Cubic Ru2CuAl from first principles

Ru2CuAl was built from Ti2CuAl (I4/mmm; itself made from TiAl by substitution) by replacing Ti by Ru.

How was it computed?
We optimised the atoms and lattice with plane-wave r2SCAN in our DFT code, keeping the symmetry. For comparison we relaxed it with PBEsol (our DFT code).

Computing times, on virtual CPUs of a shared Intel Xeon (Granite Rapids) server
Method | k-points | One run
r2SCAN (our DFT code) | 12×12×12 | 1.8 min on 1 CPU
r2SCAN (VASP) | 12×12×12 | not given
PBEsol (our DFT code) | 12×12×12 | 23 s on 1 CPU
r2SCAN+SOC (our DFT code) | 12×12×12 | 6.1 min on 1 CPU
One run is the wall time to compute the 4-atom cell from scratch, at fixed geometry with those k-points, plus any analysis of its bands, orbitals and charges, which differs between methods.

The cell's proportions changed by 44% as it relaxed. A machine-learned potential finds that this structure, once disturbed, distorts and gains at least 18 meV per atom. The plasma energy is the unscreened one, from the bands' slopes on the Fermi surface, which was sampled on a fine grid of its own, and not on the k-mesh. It is not the plasmon's energy, which is shifted by transitions between bands. Among metals that have been measured, Drude fits to optical data mostly come within 10% of such values for simple and noble metals. They are up to about 40% lower for transition metals and their compounds, and lower still for strongly correlated ones. The product ρλ of resistivity and mean free path follows from the Fermi surface alone, which was sampled on a fine grid of its own, and not on the k-mesh. It assumes one mean free path λ for all electrons, and gives neither ρ nor λ by itself. The smaller it is, the less resistivity a thin film's or wire's surfaces add. As a guide to real films it is rough: among metals that have been measured, fits to resistivity against thickness match it for some, and are larger for most, at times tenfold.

Where are the atoms?
{"space_group": "Fm-3m (No. 225)", "abc_angstrom": [5.92, 5.92, 5.92], "angles": [90, 90, 90], "sites": [["Al", "4a", 0, 0, 0], ["Ru", "8c", 0.25, 0.25, 0.25], ["Cu", "4b", 0, 0, 0.5]]}

What is known of its stability?
At 0 K, PBEsol finds no imaginary vibration at the zone centre, though the machine-learned potential PET-MAD-S 1.6 finds it unstable, with imaginary vibration in a supercell of 32 atoms (down to 61i cm⁻¹).

What does the calculation predict?
Formation energy (eV/atom): r2SCAN gives −0.100, PBEsol gives −0.059
Volume per atom (Å³): r2SCAN gives 12.97, PBEsol gives 12.85
Drude plasma energy (mean over directions), in eV: r2SCAN gives 6.71, PBEsol gives 6.64
Resistivity times mean free path, ρλ (mean over directions), in 10⁻¹⁶ Ω m²: r2SCAN gives 5.27, PBEsol gives 5.28

It has no band gap in r2SCAN, and the states at the Fermi level are mainly Ru d.